Relaxed structures: BaMg11Zn

One point defect at a time was put into BaMg11Zn: Ba vacancy; Mg interstitial. The perfect cell has 52 atoms. Its lattice was held, and the atoms relaxed.

BaMg11Zn (C2/m), relaxed in r2SCAN:
{"group": "C2/m", "cell": {"a": 5.833, "b": 14.72, "c": 7.896, "beta": 110.3}, "sites": [["Ba", "2a", 0, 0, 0], ["Mg", "2c", 0, 0, 0.5], ["Mg", "4e", 0.25, 0.25, 0], ["Mg", "8j", 0.1025, 0.3912, 0.23], ["Mg", "8j", 0.1742, 0.1765, 0.3584], ["Zn", "2d", 0, 0.5, 0.5]]}

BaMg11Zn (C2/m), relaxed in PBEsol:
{"group": "C2/m", "cell": {"a": 5.827, "b": 14.604, "c": 7.844, "beta": 110.57}, "sites": [["Ba", "2a", 0, 0, 0], ["Mg", "2c", 0, 0, 0.5], ["Mg", "4e", 0.25, 0.25, 0], ["Mg", "8j", 0.1014, 0.3923, 0.2271], ["Mg", "8j", 0.1762, 0.1755, 0.358], ["Zn", "2d", 0, 0.5, 0.5]]}

A neutral Ba vacancy in BaMg11Zn (C2/m), 52-atom cell, relaxed in r2SCAN:
{"group": "C2/m", "cell": {"a": 18.636, "b": 14.72, "c": 11.666, "beta": 127.37}, "sites": [["Ba", "2c", 0, 0, 0.5], ["Ba", "4i", 0.0004, 0.5, 0.2498], ["Mg", "4i", 0.2478, 0, 0.6232], ["Mg", "4i", 0.2485, 0.5, 0.8722], ["Mg", "8j", 0.0003, 0.2529, 0.1255], ["Mg", "8j", 0.0006, 0.2485, 0.375], ["Mg", "8j", 0.113, 0.1065, 0.352], ["Mg", "8j", 0.1133, 0.108, 0.8602], ["Mg", "8j", 0.1144, 0.3902, 0.6081], ["Mg", "8j", 0.1168, 0.3914, 0.1098], ["Mg", "8j", 0.177, 0.174, 0.1738], ["Mg", "8j", 0.1794, 0.177, 0.6778], ["Mg", "8j", 0.1796, 0.3236, 0.4266], ["Mg", "8j", 0.1799, 0.3234, 0.9262], ["Zn", "4i", 0.2444, 0.5, 0.6162], ["Zn", "4i", 0.2485, 0, 0.8756]]}

A neutral Ba vacancy in BaMg11Zn (C2/m), 52-atom cell, relaxed in PBEsol:
{"group": "C2/m", "cell": {"a": 18.555, "b": 14.604, "c": 11.653, "beta": 127.66}, "sites": [["Ba", "2c", 0, 0, 0.5], ["Ba", "4i", 0.0005, 0.5, 0.2499], ["Mg", "4i", 0.2477, 0, 0.6233], ["Mg", "4i", 0.2478, 0.5, 0.8724], ["Mg", "8j", 0.0003, 0.2531, 0.1257], ["Mg", "8j", 0.0006, 0.2485, 0.3752], ["Mg", "8j", 0.1118, 0.1058, 0.3513], ["Mg", "8j", 0.1125, 0.1073, 0.8589], ["Mg", "8j", 0.1128, 0.3913, 0.6067], ["Mg", "8j", 0.1152, 0.3924, 0.1085], ["Mg", "8j", 0.1764, 0.1724, 0.1741], ["Mg", "8j", 0.1794, 0.3246, 0.4276], ["Mg", "8j", 0.1794, 0.1764, 0.6788], ["Mg", "8j", 0.1795, 0.3242, 0.9268], ["Zn", "4i", 0.2445, 0.5, 0.6164], ["Zn", "4i", 0.2487, 0, 0.8753]]}

A neutral Mg interstitial in BaMg11Zn (C2/m), 52-atom cell, relaxed in r2SCAN:
53
Lattice="-11.6661 0 0.0041 5.653 7.3598 -7.4076 5.653 -7.3598 -7.4076" pbc="T T T"
Ba 5.349 -0.115 -14.674
Mg 8.263 -1.609 -13.05
Mg 2.407 -1.536 -13.139
Mg 2.493 1.6 -13.06
Mg 8.325 1.632 -13.014
Mg -0.399 -2.579 -12.155
Mg -0.357 2.604 -12.15
Mg 5.484 2.565 -12.128
Mg -1.737 0.029 -11.093
Zn 1.156 0.03 -11.057
Mg 4.057 -0.027 -11.079
Zn 6.985 0.022 -11.075
Mg 2.538 -2.573 -10.091
Mg 6.582 -4.384 -10.004
Mg -2.891 -2.538 -10.006
Mg -3.183 2.599 -10.037
Mg 2.63 2.558 -10.024
Mg 5.706 -1.584 -9.094
Mg -0.201 1.61 -9.07
Mg 5.635 1.58 -9.093
Mg 2.647 5.657 -9.073
Mg -0.161 -1.563 -9.047
Mg 2.347 -6.065 -8.604
Mg 4.245 -3.795 -7.574
Mg -4.678 3.757 -7.507
Mg -1.583 -3.733 -7.356
Ba 2.708 -0.024 -7.395
Mg 4.107 3.644 -7.389
Mg -1.734 3.667 -7.392
Mg -4.479 -3.611 -7.268
Mg 1.321 -3.614 -7.348
Ba -3.105 0.003 -7.348
Mg 1.194 3.647 -7.328
Mg -6.103 1.515 -5.772
Mg -6.069 -1.629 -5.693
Mg -0.168 -1.632 -5.7
Mg -0.252 1.565 -5.684
Mg -3.538 2.804 -4.976
Mg -3.064 -2.638 -4.713
Mg 2.791 -2.587 -4.737
Mg 2.937 2.559 -4.727
Mg -0.373 4.661 -4.698
Zn -1.591 -0.404 -3.721
Zn -7.398 -0.05 -3.719
Mg -4.416 0.045 -3.696
Mg 1.292 0.064 -3.638
Mg -1.563 2.182 -3.104
Mg -0.101 -2.625 -2.65
Mg -5.936 -2.587 -2.641
Mg -5.85 2.586 -2.629
Mg -8.764 -1.614 -1.724
Mg -8.542 1.466 -1.583
Ba -0.072 0.052 -0.072

A neutral Mg interstitial in BaMg11Zn (C2/m), 52-atom cell, relaxed in PBEsol:
53
Lattice="-11.6533 0 0.0195 5.6566 7.3021 -7.3537 5.6566 -7.3021 -7.3537" pbc="T T T"
Ba 5.369 -0.115 -14.56
Mg 2.425 -1.513 -13.058
Mg 8.289 -1.565 -13
Mg 2.51 1.575 -12.971
Mg 8.334 1.617 -12.922
Mg -0.376 -2.545 -12.061
Mg -0.326 2.571 -12.052
Mg 5.334 -2.643 -12.018
Mg 5.502 2.531 -12.041
Mg -1.711 0.034 -11.008
Zn 1.172 0.028 -10.963
Mg 4.068 -0.029 -10.993
Zn 6.992 0.002 -10.998
Mg 2.526 -2.523 -10.007
Mg 6.613 -4.362 -9.933
Mg -2.89 -2.485 -9.924
Mg 2.626 2.521 -9.938
Mg -3.173 2.562 -9.941
Mg 5.706 -1.566 -8.999
Mg -0.194 1.584 -8.969
Mg 5.641 1.552 -9.012
Mg 2.658 5.608 -8.996
Mg -0.16 -1.535 -8.948
Mg 2.367 -6.047 -8.531
Mg 4.249 -3.772 -7.507
Mg -4.667 3.73 -7.442
Mg -1.573 -3.704 -7.294
Mg 1.329 -3.587 -7.296
Ba -3.099 0.001 -7.282
Ba 2.708 -0.024 -7.336
Mg -1.723 3.635 -7.317
Mg 1.204 3.615 -7.259
Mg 4.113 3.609 -7.338
Mg -4.463 -3.578 -7.196
Mg -6.066 -1.612 -5.654
Mg -0.168 -1.601 -5.668
Mg -6.093 1.479 -5.742
Mg -0.259 1.538 -5.642
Mg -3.539 2.761 -4.929
Mg -3.043 -2.61 -4.673
Mg 2.794 -2.556 -4.707
Mg 2.954 2.526 -4.698
Zn -1.589 -0.369 -3.681
Zn -7.387 -0.053 -3.676
Mg -4.416 0.033 -3.667
Mg 1.3 0.058 -3.608
Mg -1.554 2.22 -3.057
Mg -5.932 -2.559 -2.601
Mg -0.108 -2.593 -2.629
Mg -5.855 2.546 -2.594
Mg -8.75 -1.601 -1.682
Mg -8.528 1.427 -1.524
Ba -0.069 0.055 -0.08
